Relaxed structures: Sr2OsH6

Films of Sr2OsH6 with (110) faces were cut to different thicknesses. Each has the bulk's composition, and bare surfaces. The in-plane lattice was held at the bulk's, and all atoms relaxed.

Sr2OsH6 (Fm-3m), relaxed in HSE06 (our DFT code):
{"group": "Fm-3m", "cell": {"a": 7.608}, "sites": [["H", "24e", 0, 0, 0.2266], ["Os", "4a", 0, 0, 0], ["Sr", "8c", 0.25, 0.25, 0.25]]}

Sr2OsH6 (Fm-3m), relaxed in r2SCAN+SOC (our DFT code):
{"group": "Fm-3m", "cell": {"a": 7.616}, "sites": [["H", "24e", 0, 0, 0.2264], ["Os", "4a", 0, 0, 0], ["Sr", "8c", 0.25, 0.25, 0.25]]}

The (110) surface of Sr2OsH6 (Fm-3m), 5.3 Å film, relaxed in HSE06 (our DFT code):
18
Lattice="5.3797 0 0 0 7.608 0 0 0 18.1082" pbc="T T F"
H 1.523 3.804 6.689
H 3.856 3.804 6.689
Sr 0 2.064 7.776
Sr 0 5.544 7.776
H 2.69 2.082 7.851
H 2.69 5.526 7.851
Os 2.69 3.804 7.952
H 1.249 0 8.946
H 4.131 0 8.946
H 1.441 3.804 9.162
H 3.939 3.804 9.162
Os 0 0 10.156
H 0 1.722 10.257
Sr 2.69 1.74 10.332
H 0 5.886 10.257
Sr 2.69 5.868 10.332
H 1.167 0 11.419
H 4.213 0 11.419

The (110) surface of Sr2OsH6 (Fm-3m), 5.3 Å film, relaxed in PBEsol (GPAW):
18
Lattice="5.3338 0 0 0 7.5431 0 0 0 18.1082" pbc="T T F"
H 1.52 3.772 6.682
H 3.814 3.772 6.682
Sr 0 2.035 7.772
Sr 0 5.508 7.772
H 2.667 2.052 7.851
H 2.667 5.492 7.851
Os 2.667 3.772 7.954
H 1.255 0 8.95
H 4.078 0 8.95
H 1.411 3.772 9.158
H 3.922 3.772 9.158
Os 0 0 10.155
H 0 1.72 10.257
Sr 2.667 1.736 10.337
H 0 5.823 10.257
Sr 2.667 5.807 10.337
H 1.147 0 11.426
H 4.186 0 11.426

The (110) surface of Sr2OsH6 (Fm-3m), 5.3 Å film, relaxed in r2SCAN (our DFT code):
18
Lattice="5.3859 0 0 0 7.6168 0 0 0 18.1082" pbc="T T F"
H 1.526 3.808 6.683
H 3.86 3.808 6.683
Sr 0 2.063 7.769
H 2.693 2.087 7.85
H 2.693 5.53 7.85
Sr 0 5.554 7.769
Os 2.693 3.808 7.944
H 1.248 0 8.954
H 4.138 0 8.954
H 1.445 3.808 9.154
H 3.941 3.808 9.154
Os 0 0 10.164
H 0 1.722 10.258
Sr 2.693 1.746 10.339
H 0 5.895 10.258
Sr 2.693 5.871 10.339
H 1.167 0 11.426
H 4.219 0 11.426

The (110) surface of Sr2OsH6 (Fm-3m), 5.3 Å film, relaxed in r2SCAN+SOC (our DFT code):
18
Lattice="5.3855 0 0 0 7.6163 0 0 0 18.1082" pbc="T T F"
H 1.525 3.808 6.683
H 3.861 3.808 6.683
Sr 0 2.062 7.769
H 2.693 2.086 7.85
H 2.693 5.53 7.85
Sr 0 5.554 7.769
Os 2.693 3.808 7.944
H 1.248 0 8.955
H 4.137 0 8.955
H 1.445 3.808 9.154
H 3.941 3.808 9.154
Os 0 0 10.164
H 0 1.722 10.259
Sr 2.693 1.746 10.339
H 0 5.894 10.259
Sr 2.693 5.87 10.339
H 1.168 0 11.425
H 4.218 0 11.425

The (110) surface of Sr2OsH6 (Fm-3m), 8.0 Å film, relaxed in HSE06 (our DFT code):
27
Lattice="5.3797 0 0 0 7.608 0 0 0 20.7765" pbc="T T F"
H 1.488 3.804 6.587
H 3.892 3.804 6.587
Sr 0 2.066 7.781
H 2.69 2.072 7.757
Os 2.69 3.804 7.821
Sr 0 5.542 7.781
H 2.69 5.536 7.757
H 1.439 3.804 9.024
H 3.941 3.804 9.024
H 1.194 0 9.139
H 4.185 0 9.139
Os 0 0 10.388
H 0 1.722 10.388
Sr 2.69 1.896 10.388
Sr 2.69 5.712 10.388
H 0 5.886 10.388
H 1.194 0 11.637
H 4.185 0 11.637
H 1.439 3.804 11.752
H 3.941 3.804 11.752
Sr 0 2.066 12.996
H 2.69 2.072 13.02
Os 2.69 3.804 12.955
Sr 0 5.542 12.996
H 2.69 5.536 13.02
H 1.488 3.804 14.189
H 3.892 3.804 14.189

The (110) surface of Sr2OsH6 (Fm-3m), 8.0 Å film, relaxed in PBEsol (GPAW):
27
Lattice="5.3338 0 0 0 7.5431 0 0 0 20.7765" pbc="T T F"
H 1.484 3.772 6.586
H 3.85 3.772 6.586
Sr 0 2.037 7.784
H 2.667 2.043 7.762
Os 2.667 3.772 7.829
Sr 0 5.507 7.784
H 2.667 5.5 7.762
H 1.42 3.772 9.037
H 3.914 3.772 9.037
H 1.195 0 9.143
H 4.138 0 9.143
Os 0 0 10.388
H 0 1.722 10.388
Sr 2.667 1.88 10.388
Sr 2.667 5.663 10.388
H 0 5.821 10.388
H 1.195 0 11.634
H 4.138 0 11.634
H 1.42 3.772 11.739
H 3.914 3.772 11.739
Os 2.667 3.772 12.948
Sr 0 2.037 12.993
H 2.667 2.043 13.014
Sr 0 5.507 12.993
H 2.667 5.5 13.014
H 1.484 3.772 14.19
H 3.85 3.772 14.19

The (110) surface of Sr2OsH6 (Fm-3m), 8.0 Å film, relaxed in r2SCAN (our DFT code):
27
Lattice="5.3859 0 0 0 7.6168 0 0 0 20.7765" pbc="T T F"
H 1.492 3.808 6.58
H 3.894 3.808 6.58
Sr 0 2.064 7.772
H 2.693 2.077 7.755
Os 2.693 3.808 7.813
H 2.693 5.54 7.755
Sr 0 5.553 7.772
H 1.444 3.808 9.018
H 3.941 3.808 9.018
H 1.195 0 9.141
H 4.191 0 9.141
Os 0 0 10.388
H 0 1.722 10.388
Sr 2.693 1.898 10.388
Sr 2.693 5.718 10.388
H 0 5.895 10.388
H 1.195 0 11.636
H 4.191 0 11.636
H 1.444 3.808 11.759
H 3.941 3.808 11.759
Sr 0 2.064 13.004
H 2.693 2.077 13.022
Os 2.693 3.808 12.964
H 2.693 5.54 13.022
Sr 0 5.553 13.004
H 1.492 3.808 14.197
H 3.894 3.808 14.197

The (110) surface of Sr2OsH6 (Fm-3m), 8.0 Å film, relaxed in r2SCAN+SOC (our DFT code):
27
Lattice="5.3855 0 0 0 7.6163 0 0 0 20.7765" pbc="T T F"
H 1.491 3.808 6.58
H 3.895 3.808 6.58
Sr 0 2.063 7.772
H 2.693 2.076 7.754
Os 2.693 3.808 7.813
H 2.693 5.54 7.754
Sr 0 5.553 7.772
H 1.444 3.808 9.017
H 3.941 3.808 9.017
H 1.195 0 9.141
H 4.19 0 9.141
Os 0 0 10.388
H 0 1.722 10.388
Sr 2.693 1.898 10.388
Sr 2.693 5.718 10.388
H 0 5.894 10.388
H 1.195 0 11.635
H 4.19 0 11.635
H 1.444 3.808 11.759
H 3.941 3.808 11.759
Sr 0 2.063 13.004
H 2.693 2.076 13.022
Os 2.693 3.808 12.964
H 2.693 5.54 13.022
Sr 0 5.553 13.004
H 1.491 3.808 14.197
H 3.895 3.808 14.197

The (110) surface of Sr2OsH6 (Fm-3m), 10.7 Å film, relaxed in HSE06 (our DFT code):
36
Lattice="5.3797 0 0 0 7.608 0 0 0 23.4448" pbc="T T F"
H 1.496 3.804 6.607
H 3.883 3.804 6.607
Sr 0 2.063 7.764
H 2.69 2.075 7.782
Os 2.69 3.804 7.849
Sr 0 5.545 7.764
H 2.69 5.533 7.782
H 1.216 0 9.063
H 4.164 0 9.063
H 1.436 3.804 9.05
H 3.943 3.804 9.05
Os 0 0 10.29
H 0 1.723 10.32
H 0 5.885 10.32
Sr 2.69 1.897 10.394
Sr 2.69 5.711 10.394
H 1.199 0 11.528
H 4.181 0 11.528
H 1.491 3.804 11.917
H 3.889 3.804 11.917
Sr 0 1.907 13.051
H 2.69 2.081 13.125
H 2.69 5.527 13.125
Sr 0 5.701 13.051
Os 2.69 3.804 13.155
H 1.254 0 14.395
H 4.126 0 14.395
H 1.474 3.804 14.382
H 3.906 3.804 14.382
Os 0 0 15.596
H 0 1.729 15.663
Sr 2.69 1.741 15.681
H 0 5.879 15.663
Sr 2.69 5.867 15.681
H 1.194 0 16.837
H 4.186 0 16.837

The (110) surface of Sr2OsH6 (Fm-3m), 10.7 Å film, relaxed in PBEsol (GPAW):
36
Lattice="5.3338 0 0 0 7.5431 0 0 0 23.4448" pbc="T T F"
H 1.492 3.772 6.613
H 3.842 3.772 6.613
Sr 0 2.034 7.773
H 2.667 2.045 7.794
Sr 0 5.51 7.773
H 2.667 5.498 7.794
Os 2.667 3.772 7.862
H 1.221 0 9.077
H 4.113 0 9.077
H 1.415 3.772 9.067
H 3.919 3.772 9.067
Os 0 0 10.297
H 0 1.722 10.325
H 0 5.821 10.325
Sr 2.667 1.883 10.402
Sr 2.667 5.66 10.402
H 1.194 0 11.538
H 4.14 0 11.538
H 1.473 3.772 11.907
H 3.861 3.772 11.907
Sr 0 1.889 13.043
Sr 0 5.654 13.043
H 2.667 2.05 13.12
Os 2.667 3.772 13.148
H 2.667 5.493 13.12
H 1.252 0 14.378
H 4.081 0 14.378
H 1.446 3.772 14.368
H 3.888 3.772 14.368
Os 0 0 15.582
H 0 1.727 15.651
Sr 2.667 1.738 15.672
H 0 5.816 15.651
Sr 2.667 5.805 15.672
H 1.175 0 16.832
H 4.159 0 16.832

The (110) surface of Sr2OsH6 (Fm-3m), 10.7 Å film, relaxed in r2SCAN (our DFT code):
36
Lattice="5.3859 0 0 0 7.6168 0 0 0 23.4448" pbc="T T F"
H 1.5 3.808 6.599
H 3.886 3.808 6.599
Sr 0 2.061 7.755
H 2.693 2.08 7.778
Os 2.693 3.808 7.839
H 2.693 5.537 7.778
Sr 0 5.556 7.755
H 1.442 3.808 9.042
H 3.944 3.808 9.042
H 1.217 0 9.067
H 4.169 0 9.067
Os 0 0 10.291
H 0 1.722 10.319
H 0 5.894 10.319
Sr 2.693 1.9 10.394
Sr 2.693 5.717 10.394
H 1.198 0 11.53
H 4.188 0 11.53
H 1.495 3.808 11.915
H 3.891 3.808 11.915
Sr 0 1.908 13.051
H 2.693 2.086 13.126
H 2.693 5.531 13.126
Sr 0 5.708 13.051
Os 2.693 3.808 13.154
H 1.251 0 14.402
H 4.135 0 14.402
H 1.476 3.808 14.378
H 3.91 3.808 14.378
Os 0 0 15.606
H 0 1.729 15.667
Sr 2.693 1.747 15.69
H 0 5.888 15.667
Sr 2.693 5.869 15.69
H 1.193 0 16.846
H 4.193 0 16.846

The (110) surface of Sr2OsH6 (Fm-3m), 10.7 Å film, relaxed in r2SCAN+SOC (our DFT code):
36
Lattice="5.3855 0 0 0 7.6163 0 0 0 23.4448" pbc="T T F"
H 1.499 3.808 6.599
H 3.887 3.808 6.599
Sr 0 2.061 7.754
H 2.693 2.079 7.777
Os 2.693 3.808 7.838
H 2.693 5.537 7.777
Sr 0 5.556 7.754
H 1.442 3.808 9.042
H 3.944 3.808 9.042
H 1.217 0 9.067
H 4.168 0 9.067
Os 0 0 10.291
H 0 1.723 10.319
H 0 5.894 10.319
Sr 2.693 1.9 10.394
Sr 2.693 5.716 10.394
H 1.199 0 11.529
H 4.187 0 11.529
H 1.494 3.808 11.915
H 3.891 3.808 11.915
Sr 0 1.908 13.051
H 2.693 2.085 13.126
H 2.693 5.531 13.126
Sr 0 5.708 13.051
Os 2.693 3.808 13.154
H 1.251 0 14.403
H 4.135 0 14.403
H 1.475 3.808 14.378
H 3.91 3.808 14.378
Os 0 0 15.606
H 0 1.729 15.668
Sr 2.693 1.748 15.69
H 0 5.887 15.668
Sr 2.693 5.869 15.69
H 1.194 0 16.846
H 4.191 0 16.846
